Relaxed structures: MoSSe

In MoSSe, every Mo atom was replaced by Nb, W or Re. Each began in the structure of MoSSe, and the atoms and the lattice relaxed within its symmetry.

MoSSe (P3m1), relaxed in r2SCAN+D3(BJ) (VASP):
{"group": "P3m1", "cell": {"a": 3.236, "c": 18.951}, "sites": [["Mo", "1a", 0, 0, 0.3231], ["Mo", "1b", "1/3", "2/3", 0.0042], ["Mo", "1c", "2/3", "1/3", 0.6703], ["S", "1a", 0, 0, 0.0851], ["S", "1a", 0, 0, 0.9233], ["S", "1c", "2/3", "1/3", 0.2429], ["Se", "1b", "1/3", "2/3", 0.5817], ["Se", "1b", "1/3", "2/3", 0.759], ["Se", "1c", "2/3", "1/3", 0.4123]]}

MoSSe (P3m1), relaxed in rev-vdW-DF2 (VASP):
{"group": "P3m1", "cell": {"a": 3.236, "c": 18.947}, "sites": [["Mo", "1a", 0, 0, 0.3227], ["Mo", "1b", "1/3", "2/3", 0.0044], ["Mo", "1c", "2/3", "1/3", 0.6704], ["S", "1a", 0, 0, 0.086], ["S", "1a", 0, 0, 0.9228], ["S", "1c", "2/3", "1/3", 0.2418], ["Se", "1b", "1/3", "2/3", 0.5807], ["Se", "1b", "1/3", "2/3", 0.7602], ["Se", "1c", "2/3", "1/3", 0.413]]}

MoSSe (P3m1), relaxed in LDA (GPAW):
{"group": "P3m1", "cell": {"a": 3.185, "c": 18.469}, "sites": [["Mo", "1a", 0, 0, 0.3223], ["Mo", "1b", "1/3", "2/3", 0.0046], ["Mo", "1c", "2/3", "1/3", 0.6706], ["S", "1a", 0, 0, 0.0874], ["S", "1a", 0, 0, 0.9218], ["S", "1c", "2/3", "1/3", 0.2403], ["Se", "1b", "1/3", "2/3", 0.5797], ["Se", "1b", "1/3", "2/3", 0.7614], ["Se", "1c", "2/3", "1/3", 0.4138]]}

NbSSe (P3m1), relaxed in r2SCAN+D3(BJ) (VASP):
{"group": "P3m1", "cell": {"a": 3.392, "c": 18.679}, "sites": [["Nb", "1a", 0, 0, 0.3229], ["Nb", "1b", "1/3", "2/3", 0.0033], ["Nb", "1c", "2/3", "1/3", 0.671], ["S", "1a", 0, 0, 0.085], ["S", "1a", 0, 0, 0.9211], ["S", "1c", "2/3", "1/3", 0.2428], ["Se", "1b", "1/3", "2/3", 0.5805], ["Se", "1b", "1/3", "2/3", 0.761], ["Se", "1c", "2/3", "1/3", 0.4145]]}

NbSSe (P3m1), relaxed in rev-vdW-DF2 (VASP):
{"group": "P3m1", "cell": {"a": 3.386, "c": 18.542}, "sites": [["Nb", "1a", 0, 0, 0.323], ["Nb", "1b", "1/3", "2/3", 0.003], ["Nb", "1c", "2/3", "1/3", 0.6711], ["S", "1a", 0, 0, 0.086], ["S", "1a", 0, 0, 0.9194], ["S", "1c", "2/3", "1/3", 0.2414], ["Se", "1b", "1/3", "2/3", 0.5788], ["Se", "1b", "1/3", "2/3", 0.763], ["Se", "1c", "2/3", "1/3", 0.4164]]}

WSSe (P3m1), relaxed in r2SCAN+D3(BJ) (VASP):
{"group": "P3m1", "cell": {"a": 3.234, "c": 19.11}, "sites": [["S", "1a", 0, 0, 0.0847], ["S", "1a", 0, 0, 0.9236], ["S", "1c", "2/3", "1/3", 0.2434], ["Se", "1b", "1/3", "2/3", 0.5818], ["Se", "1b", "1/3", "2/3", 0.7585], ["Se", "1c", "2/3", "1/3", 0.4122], ["W", "1a", 0, 0, 0.3233], ["W", "1b", "1/3", "2/3", 0.0042], ["W", "1c", "2/3", "1/3", 0.6702]]}

WSSe (P3m1), relaxed in rev-vdW-DF2 (VASP):
{"group": "P3m1", "cell": {"a": 3.237, "c": 19.111}, "sites": [["S", "1a", 0, 0, 0.0857], ["S", "1a", 0, 0, 0.923], ["S", "1c", "2/3", "1/3", 0.2423], ["Se", "1b", "1/3", "2/3", 0.5807], ["Se", "1b", "1/3", "2/3", 0.7598], ["Se", "1c", "2/3", "1/3", 0.413], ["W", "1a", 0, 0, 0.323], ["W", "1b", "1/3", "2/3", 0.0044], ["W", "1c", "2/3", "1/3", 0.6702]]}

ReSSe (P3m1), unstable to distortion according to a learned potential, relaxed in r2SCAN+D3(BJ) (VASP):
{"group": "P3m1", "cell": {"a": 3.301, "c": 18.315}, "sites": [["Re", "1a", 0, 0, 0.3218], ["Re", "1b", "1/3", "2/3", 0.005], ["Re", "1c", "2/3", "1/3", 0.6701], ["S", "1a", 0, 0, 0.0834], ["S", "1a", 0, 0, 0.9264], ["S", "1c", "2/3", "1/3", 0.2446], ["Se", "1b", "1/3", "2/3", 0.5797], ["Se", "1b", "1/3", "2/3", 0.7583], ["Se", "1c", "2/3", "1/3", 0.4128]]}

ReSSe (P3m1), unstable to distortion according to a learned potential, relaxed in rev-vdW-DF2 (VASP):
{"group": "P3m1", "cell": {"a": 3.205, "c": 18.927}, "sites": [["Re", "1a", 0, 0, 0.3193], ["Re", "1b", "1/3", "2/3", 0.0048], ["Re", "1c", "2/3", "1/3", 0.6716], ["S", "1a", 0, 0, 0.0851], ["S", "1a", 0, 0, 0.9229], ["S", "1c", "2/3", "1/3", 0.2407], ["Se", "1b", "1/3", "2/3", 0.5791], ["Se", "1b", "1/3", "2/3", 0.7632], ["Se", "1c", "2/3", "1/3", 0.4154]]}

ReSSe (P3m1), unstable to distortion according to a learned potential, relaxed in LDA (GPAW) (doubtful: it relaxed to a cell whose proportions differ from the given one's by over 8%):
{"group": "P3m1", "cell": {"a": 3.108, "c": 18.848}, "sites": [["Re", "1a", 0, 0, 0.3186], ["Re", "1b", "1/3", "2/3", 0.0046], ["Re", "1c", "2/3", "1/3", 0.6724], ["S", "1a", 0, 0, 0.086], ["S", "1a", 0, 0, 0.9207], ["S", "1c", "2/3", "1/3", 0.2395], ["Se", "1b", "1/3", "2/3", 0.5794], ["Se", "1b", "1/3", "2/3", 0.765], ["Se", "1c", "2/3", "1/3", 0.4158]]}

NbSSe (P3m1), held on the lattice of MoSSe, relaxed in r2SCAN+D3(BJ) (VASP):
{"group": "P3m1", "cell": {"a": 3.236, "c": 18.946}, "sites": [["Nb", "1a", 0, 0, 0.3226], ["Nb", "1b", "1/3", "2/3", 0.0035], ["Nb", "1c", "2/3", "1/3", 0.6712], ["S", "1a", 0, 0, 0.0868], ["S", "1a", 0, 0, 0.9199], ["S", "1c", "2/3", "1/3", 0.2403], ["Se", "1b", "1/3", "2/3", 0.579], ["Se", "1b", "1/3", "2/3", 0.7632], ["Se", "1c", "2/3", "1/3", 0.4155]]}

NbSSe (P3m1), held on the lattice of MoSSe, relaxed in rev-vdW-DF2 (VASP):
{"group": "P3m1", "cell": {"a": 3.236, "c": 18.948}, "sites": [["Nb", "1a", 0, 0, 0.3222], ["Nb", "1b", "1/3", "2/3", 0.0034], ["Nb", "1c", "2/3", "1/3", 0.6715], ["S", "1a", 0, 0, 0.0877], ["S", "1a", 0, 0, 0.919], ["S", "1c", "2/3", "1/3", 0.2389], ["Se", "1b", "1/3", "2/3", 0.578], ["Se", "1b", "1/3", "2/3", 0.7649], ["Se", "1c", "2/3", "1/3", 0.4163]]}
